Relaxed structures: MgMnRu4Ga2

Hydrostatic pressure was applied to MgMnRu4Ga2. The atoms and the lattice relaxed at each pressure.

MgMnRu4Ga2 (P4/mmm), spin-polarized, relaxed in GAM (VASP) (doubtful):
{"group": "P4/mmm", "cell": {"a": 4.301, "c": 6.12}, "sites": [["Ga", "1b", 0, 0, 0.5], ["Ga", "1c", 0.5, 0.5, 0], ["Mg", "1a", 0, 0, 0], ["Mn", "1d", 0.5, 0.5, 0.5], ["Ru", "4i", 0, 0.5, 0.2565]]}

MgMnRu4Ga2 (P4/mmm), spin-polarized, relaxed in LDA (GPAW):
{"group": "P4/mmm", "cell": {"a": 4.179, "c": 5.983}, "sites": [["Ga", "1b", 0, 0, 0.5], ["Ga", "1c", 0.5, 0.5, 0], ["Mg", "1a", 0, 0, 0], ["Mn", "1d", 0.5, 0.5, 0.5], ["Ru", "4i", 0, 0.5, 0.2605]]}

MgMnRu4Ga2 (P4/mmm), spin-polarized, relaxed in r2SCAN+rVV10 (VASP) (doubtful):
{"group": "P4/mmm", "cell": {"a": 4.237, "c": 6.054}, "sites": [["Ga", "1b", 0, 0, 0.5], ["Ga", "1c", 0.5, 0.5, 0], ["Mg", "1a", 0, 0, 0], ["Mn", "1d", 0.5, 0.5, 0.5], ["Ru", "4i", 0, 0.5, 0.259]]}

MgMnRu4Ga2 (P4/mmm), at 2.5 GPa, spin-polarized, relaxed in PBEsol (VASP):
{"group": "P4/mmm", "cell": {"a": 4.2, "c": 6.012}, "sites": [["Ga", "1b", 0, 0, 0.5], ["Ga", "1c", 0.5, 0.5, 0], ["Mg", "1a", 0, 0, 0], ["Mn", "1d", 0.5, 0.5, 0.5], ["Ru", "4i", 0, 0.5, 0.2602]]}

MgMnRu4Ga2 (P4/mmm), at 2.5 GPa, spin-polarized, relaxed in r2SCAN+rVV10 (VASP) (doubtful):
{"group": "P4/mmm", "cell": {"a": 4.221, "c": 6.027}, "sites": [["Ga", "1b", 0, 0, 0.5], ["Ga", "1c", 0.5, 0.5, 0], ["Mg", "1a", 0, 0, 0], ["Mn", "1d", 0.5, 0.5, 0.5], ["Ru", "4i", 0, 0.5, 0.2585]]}

MgMnRu4Ga2 (P4/mmm), at 5 GPa, spin-polarized, relaxed in PBEsol (VASP):
{"group": "P4/mmm", "cell": {"a": 4.185, "c": 5.987}, "sites": [["Ga", "1b", 0, 0, 0.5], ["Ga", "1c", 0.5, 0.5, 0], ["Mg", "1a", 0, 0, 0], ["Mn", "1d", 0.5, 0.5, 0.5], ["Ru", "4i", 0, 0.5, 0.2597]]}

MgMnRu4Ga2 (P4/mmm), at 5 GPa, spin-polarized, relaxed in r2SCAN+rVV10 (VASP) (doubtful):
{"group": "P4/mmm", "cell": {"a": 4.205, "c": 6.003}, "sites": [["Ga", "1b", 0, 0, 0.5], ["Ga", "1c", 0.5, 0.5, 0], ["Mg", "1a", 0, 0, 0], ["Mn", "1d", 0.5, 0.5, 0.5], ["Ru", "4i", 0, 0.5, 0.2582]]}

MgMnRu4Ga2 (P4/mmm), at 7.5 GPa, spin-polarized, relaxed in PBEsol (VASP):
{"group": "P4/mmm", "cell": {"a": 4.171, "c": 5.964}, "sites": [["Ga", "1b", 0, 0, 0.5], ["Ga", "1c", 0.5, 0.5, 0], ["Mg", "1a", 0, 0, 0], ["Mn", "1d", 0.5, 0.5, 0.5], ["Ru", "4i", 0, 0.5, 0.2594]]}

MgMnRu4Ga2 (P4/mmm), at 7.5 GPa, spin-polarized, relaxed in GAM (VASP) (doubtful):
{"group": "P4/mmm", "cell": {"a": 4.241, "c": 6.032}, "sites": [["Ga", "1b", 0, 0, 0.5], ["Ga", "1c", 0.5, 0.5, 0], ["Mg", "1a", 0, 0, 0], ["Mn", "1d", 0.5, 0.5, 0.5], ["Ru", "4i", 0, 0.5, 0.2557]]}

MgMnRu4Ga2 (P4/mmm), at 7.5 GPa, spin-polarized, relaxed in LDA (GPAW):
{"group": "P4/mmm", "cell": {"a": 4.14, "c": 5.912}, "sites": [["Ga", "1b", 0, 0, 0.5], ["Ga", "1c", 0.5, 0.5, 0], ["Mg", "1a", 0, 0, 0], ["Mn", "1d", 0.5, 0.5, 0.5], ["Ru", "4i", 0, 0.5, 0.2592]]}

MgMnRu4Ga2 (P4/mmm), at 7.5 GPa, spin-polarized, relaxed in r2SCAN+rVV10 (VASP):
{"group": "P4/mmm", "cell": {"a": 4.19, "c": 5.978}, "sites": [["Ga", "1b", 0, 0, 0.5], ["Ga", "1c", 0.5, 0.5, 0], ["Mg", "1a", 0, 0, 0], ["Mn", "1d", 0.5, 0.5, 0.5], ["Ru", "4i", 0, 0.5, 0.2578]]}
